Computed properties of CaMnZnF6 (P312)

This crystal was derived from BaMnZnF6 (P312) by replacing Ba by Ca.

The geometry is from HSE06 (VASP, 520 eV cutoff) under symmetry constraints. Values from r2SCAN (VASP), the machine-learned potential MACE-MPA-0 and PBEsol (GPAW) follow a separate relaxation.

Computing times, on virtual CPUs of a shared Intel Xeon server
Method | k-points | One run
HSE06 (VASP) | 3×3×3 | not given
PBEsol (GPAW) | 6×6×5 | 3.8 min on 2 CPUs
r2SCAN (VASP) | 6×6×5 | not given
HSE06+BSE (VASP) | 5×5×4 | not given
MACE-MPA-0 | n/a | under 1 s on 1 CPU
PBEsol+DMFT (w2dynamics) | 8×8×8 | not given
One run is the wall time to compute the 9-atom cell from scratch, at fixed geometry with those k-points, plus any analysis of its bands, orbitals and charges, which differs between methods. Semilocal runs correct the energies, forces and stresses of HSE06 (VASP) for a coarse k-mesh, and a single run's time leaves them out. The time of a method with +BSE in its name includes its semilocal bands and screening, but not the run whose gap it borrows. DMFT's k-points and times are for primitive cells, which can have fewer atoms, and one run covers its bands and all the iterations of its loop.

The formation energy's elemental references include antiferromagnetic fcc Mn. The HSE06 k-mesh is coarse, which can put its gap about 0.05 eV off. The spins were started parallel, and another order may lie lower.

The crystal is trigonal (P312). Its primitive cell in extended XYZ format, in Å:
9
Lattice="5.4069 0 0 -2.7035 4.6825 0 0 0 4.8817" pbc="T T T"
F -0.896 1.645 1.335
F 1.727 3.084 1.335
F -0.831 4.637 1.335
F 0.831 4.637 3.547
F 0.896 1.645 3.547
F -1.727 3.084 3.547
Mn 2.703 1.561 2.441
Zn 0 3.122 2.441
Ca 0 0 0

Ca has 6 F at 2.30 Å; Mn has 6 F at 2.12 Å; Zn has 6 F at 2.05 Å.

Property | Method and value
Band gap (eV) | HSE06 gives 4.80, r2SCAN gives 2.91, PBEsol gives 1.87
Formation energy (eV/atom) | HSE06 gives −3.153, r2SCAN gives −3.230, PBEsol gives −2.778
Spin moment per atom (μB) | HSE06 gives 0.56, r2SCAN gives 0.56, PBEsol gives 0.56
Volume per atom (Å³) | HSE06 gives 13.73, r2SCAN gives 13.47, MACE-MPA-0 gives 14.29, PBEsol gives 13.44
Bulk modulus (GPa) | MACE-MPA-0 gives 74

In HSE06 the conduction edge is mainly Zn s and F s. Dynamical mean-field theory (PBEsol+DMFT in w2dynamics; U = 6.8 eV and J = 0.76 eV on Mn d; a static U of 12 eV on F p) describes the paramagnet at 600 K. Such results depend on U and J, and a gap is typically 0.6 eV off. The paramagnet is an insulator, whose gap is set by a wide band with few states. It has a gap of about 6.0 eV and unscreened d moments of up to 4.9 μB. Excitons were added by the Bethe-Salpeter equation (HSE06+BSE, in VASP), on r2SCAN bands moved rigidly to the gap of HSE06. In tests, such excitons' binding energies lay 10 to 90% above those of published calculations. The ions are held still. In a polar crystal their screening weakens the real binding, at times severalfold if it is well under 1 eV. In a magnet the binding energy is rough, and excitons that flip a spin are left out. The equation's k-mesh and limited bands can put its refractive index 5% off, or 10% near the absorption edge. HSE06's gap is often 1 to 3 eV too narrow in a wide-gap crystal, and about 1 eV in a thin film, which puts the excitons too low by as much, and an index up to 15% too high. In HSE06+BSE, the lowest direct exciton's binding energy is 1.73 eV and the mean refractive index at 589 nm is 1.47. The binding energy counts from the smallest direct gap, and that exciton is dark or weak.

At 0 K, MACE-MPA-0 finds no imaginary vibration in a supercell of 72 atoms.